Relaxed structures: YTiGe

In YTiGe, a fraction x of the Ge atoms was replaced by Si. Every composition used one cell of 12 atoms with 4 of these sites, and the atoms and the lattice relaxed.

YTiGe (P4/nmm), relaxed in vdW-DF3-opt1 (Quantum ESPRESSO):
{"group": "P4/nmm", "origin": 2, "cell": {"a": 4.008, "c": 7.591}, "sites": [["Ge", "2c", 0.25, 0.25, 0.2448], ["Ti", "2a", 0.25, 0.75, 0], ["Y", "2c", 0.25, 0.25, 0.6565]]}

Y4Ti4SiGe3 (I4mm), relaxed in PBEsol (our DFT code):
{"group": "I4mm", "cell": {"a": 5.665, "c": 15.14}, "sites": [["Ge", "2a", 0, 0, 0.6281], ["Ge", "4b", 0, 0.5, 0.3712], ["Si", "2a", 0, 0, 0.1311], ["Ti", "8c", 0.2493, 0.2493, 0.2491], ["Y", "2a", 0, 0, 0.4219], ["Y", "2a", 0, 0, 0.9229], ["Y", "4b", 0, 0.5, 0.0786]]}

Y4Ti4SiGe3 (I4mm), relaxed in vdW-DF3-opt1 (Quantum ESPRESSO):
{"group": "I4mm", "cell": {"a": 5.665, "c": 15.142}, "sites": [["Ge", "2a", 0, 0, 0.6273], ["Ge", "4b", 0, 0.5, 0.372], ["Si", "2a", 0, 0, 0.1303], ["Ti", "8c", 0.2495, 0.2495, 0.2492], ["Y", "2a", 0, 0, 0.4219], ["Y", "2a", 0, 0, 0.9228], ["Y", "4b", 0, 0.5, 0.0785]]}

Y2Ti2SiGe (Imma), relaxed in PBEsol (our DFT code):
{"group": "Imma", "cell": {"a": 5.659, "b": 5.659, "c": 15.101}, "sites": [["Ge", "4e", 0, 0.25, 0.8784], ["Si", "4e", 0, 0.25, 0.3814], ["Ti", "8f", 0.2487, 0, 0.5], ["Y", "4e", 0, 0.25, 0.1725], ["Y", "4e", 0, 0.25, 0.6715]]}

Y2Ti2SiGe (Imma), relaxed in vdW-DF3-opt1 (Quantum ESPRESSO):
{"group": "Imma", "cell": {"a": 5.662, "b": 5.662, "c": 15.106}, "sites": [["Ge", "4e", 0, 0.25, 0.3777], ["Si", "4e", 0, 0.25, 0.8806], ["Ti", "8f", 0.249, 0, 0], ["Y", "4e", 0, 0.25, 0.1716], ["Y", "4e", 0, 0.25, 0.6725]]}

Y2Ti2SiGe (Imma), relaxed in r2SCAN+SOC (our DFT code):
{"group": "Imma", "cell": {"a": 5.727, "b": 5.727, "c": 15.217}, "sites": [["Ge", "4e", 0, 0.25, 0.3713], ["Si", "4e", 0, 0.25, 0.8682], ["Ti", "8g", 0.25, 0.0015, 0.75], ["Y", "4e", 0, 0.25, 0.0782], ["Y", "4e", 0, 0.25, 0.579]]}

Y2Ti2SiGe (Imma), relaxed in HSE06 (our DFT code):
{"group": "Imma", "cell": {"a": 5.724, "b": 5.724, "c": 15.131}, "sites": [["Ge", "4e", 0, 0.25, 0.3797], ["Si", "4e", 0, 0.25, 0.8828], ["Ti", "8f", 0.2479, 0, 0], ["Y", "4e", 0, 0.25, 0.1712], ["Y", "4e", 0, 0.25, 0.6722]]}

Y4Ti4Si3Ge (I4mm), relaxed in vdW-DF3-opt1 (Quantum ESPRESSO):
{"group": "I4mm", "cell": {"a": 5.66, "c": 15.068}, "sites": [["Ge", "2a", 0, 0, 0.8719], ["Si", "2a", 0, 0, 0.369], ["Si", "4b", 0, 0.5, 0.1304], ["Ti", "8c", 0.2495, 0.2495, 0.2491], ["Y", "2a", 0, 0, 0.0786], ["Y", "2a", 0, 0, 0.5778], ["Y", "4b", 0, 0.5, 0.4227]]}

YTiSi (P4/nmm), relaxed in vdW-DF3-opt1 (Quantum ESPRESSO):
{"group": "P4/nmm", "origin": 2, "cell": {"a": 4.0, "c": 7.516}, "sites": [["Si", "2c", 0.25, 0.25, 0.7614], ["Ti", "2a", 0.25, 0.75, 0], ["Y", "2c", 0.25, 0.25, 0.3447]]}

YTiSi (P4/nmm), relaxed in r2SCAN+SOC (our DFT code):
{"group": "P4/nmm", "origin": 2, "cell": {"a": 4.043, "c": 7.561}, "sites": [["Si", "2c", 0.25, 0.25, 0.2363], ["Ti", "2a", 0.25, 0.75, 0], ["Y", "2c", 0.25, 0.25, 0.6564]]}
